Relaxed structures: MoReS2Te2

In MoReS2Te2, one Te atom in 8 (next to 1 Mo and 2 Re) was replaced by As, Br or Bi. All runs used one cell of 24 atoms, in which the atoms and the lattice relaxed.

MoReS2Te2 (Imm2), relaxed in r2SCAN (VASP):
{"group": "Imm2", "cell": {"a": 7.035, "b": 7.355, "c": 10.289}, "sites": [["Mo", "4d", 0, 0.19, 0.0945], ["Re", "4c", 0.1956, 0, 0.9025], ["S", "4c", 0.2366, 0.5, 0.6264], ["S", "4d", 0, 0.2541, 0.8714], ["Te", "4c", 0.2477, 0.5, 0.1337], ["Te", "4d", 0, 0.2591, 0.3715]]}

As substituting for Te (next to 1 Mo and 2 Re) in MoReS2Te2 (Imm2), 1 in 8, relaxed in r2SCAN (VASP):
24
Lattice="0 6.9914 0 7.354 0 0.0227 -0.0319 0 -10.27" pbc="T T T"
Re 7.323 1.383 -9.254
Re 7.323 5.608 -9.254
S 5.461 0 -8.951
Te 5.508 3.496 -8.963
S 1.84 0 -8.944
As 1.361 3.496 -8.665
Te 0.024 1.751 -6.517
Te 0.024 5.241 -6.517
S 3.697 1.64 -6.436
S 3.697 5.351 -6.436
Mo 2.309 3.496 -6.123
Mo 5.091 3.496 -6.111
Re 3.692 2.124 -4.13
Re 3.692 4.867 -4.13
Te 1.923 0 -3.796
Te 5.497 0 -3.835
S 1.818 3.496 -3.835
S 5.563 3.496 -3.812
Te 3.659 1.746 -1.366
Te 3.659 5.245 -1.366
S 0.005 1.858 -1.305
S 0.005 5.134 -1.305
Mo 1.388 0 -0.962
Mo 5.953 0 -0.977

As substituting for Te (next to 1 Mo and 2 Re) in MoReS2Te2 (Imm2), 1 in 8, relaxed in PBEsol (VASP):
24
Lattice="0 6.9467 0 7.2322 0 0.0121 -0.017 0 -10.1159" pbc="T T T"
Re -0.014 1.376 -9.138
Re -0.014 5.571 -9.138
S 1.851 0 -8.79
S 5.358 0 -8.805
Te 5.428 3.473 -8.842
As 1.374 3.473 -8.557
S 3.64 1.617 -6.367
Te 0.028 1.733 -6.392
Te 0.028 5.214 -6.392
S 3.64 5.33 -6.367
Mo 2.259 3.473 -6.046
Mo 5.026 3.473 -6.034
Re 3.635 2.108 -4.073
Re 3.635 4.839 -4.073
Te 1.88 0 -3.755
Te 5.422 0 -3.795
S 1.766 3.473 -3.76
S 5.502 3.473 -3.74
Te 3.602 1.732 -1.329
S 0.006 1.86 -1.311
S 0.006 5.087 -1.311
Te 3.602 5.214 -1.329
Mo 1.382 0 -0.96
Mo 5.843 0 -0.981

Br substituting for Te (next to 1 Mo and 2 Re) in MoReS2Te2 (Imm2), 1 in 8, relaxed in r2SCAN (VASP):
24
Lattice="0 6.9618 0 7.3707 0 -0.0876 0.1231 0 -10.3101" pbc="T T T"
Re 0.124 1.374 -9.294
Re 0.124 5.587 -9.294
S 5.65 0 -9.064
S 2 0 -8.984
Br 1.851 3.481 -9.039
Te 5.681 3.481 -9.043
Te 7.443 1.745 -6.616
Te 7.443 5.217 -6.616
S 3.742 1.629 -6.498
S 3.742 5.332 -6.498
Mo 2.334 3.481 -6.162
Mo 5.131 3.481 -6.189
Re 3.733 2.111 -4.196
Re 3.733 4.851 -4.196
Te 5.545 0 -3.891
S 1.86 3.481 -3.886
S 5.611 3.481 -3.901
Te 1.95 0 -3.834
Te 3.708 1.74 -1.432
Te 3.708 5.222 -1.432
S 0.019 1.846 -1.296
S 0.019 5.116 -1.296
Mo 5.991 0 -1.058
Mo 1.413 0 -0.971

Br substituting for Te (next to 1 Mo and 2 Re) in MoReS2Te2 (Imm2), 1 in 8, relaxed in PBEsol (VASP):
24
Lattice="0 6.8974 0 7.2581 0 -0.102 0.1433 0 -10.1532" pbc="T T T"
Re 0.154 1.369 -9.145
Re 0.154 5.528 -9.145
S 5.569 0 -8.916
Br 1.838 3.449 -8.88
Te 5.601 3.449 -8.928
S 2.026 0 -8.823
Te 7.33 1.72 -6.501
Te 7.33 5.177 -6.501
S 3.694 1.595 -6.437
S 3.694 5.303 -6.437
Mo 2.291 3.449 -6.103
Mo 5.073 3.449 -6.121
Re 3.681 2.088 -4.147
Re 3.681 4.81 -4.147
Te 5.48 0 -3.855
Te 1.905 0 -3.791
S 1.809 3.449 -3.827
S 5.556 3.449 -3.837
Te 3.66 1.724 -1.403
Te 3.66 5.173 -1.403
S 0.029 1.847 -1.296
S 0.029 5.05 -1.296
Mo 5.898 0 -1.06
Mo 1.415 0 -0.963

Bi substituting for Te (next to 1 Mo and 2 Re) in MoReS2Te2 (Imm2), 1 in 8, relaxed in r2SCAN (VASP):
24
Lattice="0 7.1382 0 7.3354 0 0.1514 -0.2135 0 -10.2836" pbc="T T T"
Re 7.066 1.369 -9.172
Re 7.066 5.77 -9.172
S 1.598 0 -8.995
Bi 1.564 3.569 -8.934
S 5.2 0 -8.834
Te 5.369 3.569 -8.85
Te -0.047 1.851 -6.584
Te -0.047 5.287 -6.584
S 3.618 1.709 -6.324
S 3.618 5.429 -6.324
Mo 2.247 3.569 -5.997
Mo 5.008 3.569 -5.992
Re 3.617 2.184 -4.021
Re 3.617 4.954 -4.021
Te 1.862 0 -3.793
Te 5.379 0 -3.717
S 1.75 3.569 -3.717
S 5.48 3.569 -3.687
Te 3.573 1.756 -1.256
Te 3.573 5.382 -1.256
S 7.258 1.865 -1.173
S 7.258 5.274 -1.173
Mo 1.315 0 -0.999
Mo 5.859 0 -0.86

Bi substituting for Te (next to 1 Mo and 2 Re) in MoReS2Te2 (Imm2), 1 in 8, relaxed in PBEsol (VASP):
24
Lattice="0 7.0843 0 7.2088 0 0.1395 -0.1964 0 -10.1327" pbc="T T T"
Re 6.962 1.362 -9.042
Re 6.962 5.722 -9.042
S 1.616 0 -8.842
Bi 1.595 3.542 -8.842
S 5.099 0 -8.689
Te 5.29 3.542 -8.725
Te -0.039 1.828 -6.462
Te -0.039 5.257 -6.462
S 3.558 1.683 -6.261
S 3.558 5.402 -6.261
Mo 2.19 3.542 -5.93
Mo 4.939 3.542 -5.915
Re 3.553 2.165 -3.968
Re 3.553 4.92 -3.968
Te 1.815 0 -3.756
Te 5.295 0 -3.673
S 1.689 3.542 -3.652
S 5.412 3.542 -3.616
Te 3.515 1.742 -1.225
S 7.134 1.866 -1.185
S 7.134 5.218 -1.185
Te 3.515 5.342 -1.225
Mo 1.308 0 -0.993
Mo 5.745 0 -0.86
